Computed properties of CsKFe4As4 (Cmmm)

The starting structure is that of KFe2As2 (I4/mmm), with 1/2 of the K replaced by Cs in one ordered arrangement.

Method
PBE: plane-wave DFT (VASP), gave the structure
MACE-MPA-0: machine-learned potential, relaxed for itself
rSCAN: meta-GGA DFT (GPAW), at the PBE geometry

Computing times, on virtual CPUs of a shared server
Method | k-points | One run
PBE (VASP) | 7×7×6 | not given
rSCAN (GPAW) | 7×7×6 | 22 min on 8 CPUs
MACE-MPA-0 | n/a | under 1 s on 1 CPU
One run is the wall time to compute the 10-atom cell from scratch, at fixed geometry with those k-points, plus any analysis of its bands, orbitals and charges, which differs between methods.

The spins were started parallel, and another order may lie lower. The k-mesh alone can make changes of about 3% in the density of states, so its trend here is hardly resolved.

Structure
The crystal is orthorhombic (Cmmm). Its primitive cell in JSON:
{"lattice_angstrom": [[2.6552, -7.5258, 0.0], [2.6552, 7.5258, 0.0], [0.0, 0.0, 5.3077]], "species": ["K", "Fe", "Fe", "Fe", "Fe", "As", "As", "As", "As", "Cs"], "fractional": [[0.5, 0.5, 0.5], [0.0, 0.5, 0.7503], [0.0, 0.5, 0.2497], [0.5, 0.0, 0.2497], [0.5, 0.0, 0.7503], [0.3431, 0.6569, 0.0], [0.6569, 0.3431, 0.0], [0.843, 0.157, 0.5], [0.157, 0.843, 0.5], [0.0, 0.0, 0.0]]}

Stability
At 0 K, MACE-MPA-0 finds no imaginary vibration in a supercell of 80 atoms.

Properties
Property | PBE | MACE-MPA-0 | rSCAN
Formation energy (eV/atom) | −0.275 | −0.269 | n/a
Spin moment per atom (μB) | 0.31 | n/a | 0.58
Volume per atom (Å³) | 21.21 | 21.01 | n/a
Bulk modulus (GPa) | n/a | 58 | n/a

It has no band gap in PBE, and the states at the Fermi level are mainly Fe d.